Relaxed structures: ZrSnS4

In ZrSnS4, one S atom in 16 (next to 2 Sn and 1 Zr) was replaced by Se or Br. All runs used one cell of 24 atoms, in which the atoms and the lattice relaxed.

Se substituting for S (next to 2 Sn and 1 Zr) in ZrSnS4 (P2/m), 1 in 16, relaxed in PBE+D3(BJ) (VASP):
24
Lattice="-5.6626 0 6.3087 5.9086 0 6.5349 -5.7856 7.2964 -0.1131" pbc="T T T"
S -1.422 1.797 1.049
S -4.298 3.643 2.031
S 1.551 0 2.188
Sn -5.732 5.466 3.106
Sn 0.054 1.831 3.219
S -1.36 0 4.28
S -1.403 3.636 4.285
S -4.2 1.841 5.242
S -4.204 5.462 5.269
S 1.581 1.834 5.382
Zr -5.697 3.641 6.284
Zr -5.511 0 6.374
Zr 0.156 0 6.446
Zr 0.089 3.655 6.397
S -7.131 5.473 7.322
S -1.345 1.823 7.435
S -1.299 5.499 7.471
S -4.175 3.653 8.452
S 1.64 0 8.551
Sn -5.619 5.464 9.494
Sn 0.167 1.833 9.607
Se -1.386 0 10.737
S -1.28 3.66 10.707
S -4.077 5.455 11.664

Br substituting for S (next to 2 Sn and 1 Zr) in ZrSnS4 (P2/m), 1 in 16, relaxed in PBE+D3(BJ) (VASP):
24
Lattice="-5.8141 0 6.4445 5.8559 0 6.4899 -5.835 7.2982 -0.0227" pbc="T T T"
Zr 0.097 0 0.132
S -1.472 1.801 1.069
S -4.317 3.734 2.056
S 1.503 0 2.184
Sn -5.839 5.467 3.232
Sn -0.004 1.831 3.255
S -1.473 0 4.321
S -1.444 3.678 4.298
S -4.392 1.805 5.366
S 1.458 1.846 5.44
S -4.377 5.452 5.417
Zr 0.005 0 6.422
Zr -5.899 3.646 6.445
Zr -0.064 3.652 6.467
S -7.268 5.48 7.543
S -1.451 5.498 7.536
S -1.433 1.818 7.566
S -4.296 3.564 8.523
S 1.496 0 8.594
Sn 0.176 1.923 9.626
Sn -5.659 5.375 9.603
Br -1.589 0 10.849
S -1.423 3.62 10.765
S -4.371 5.493 11.833
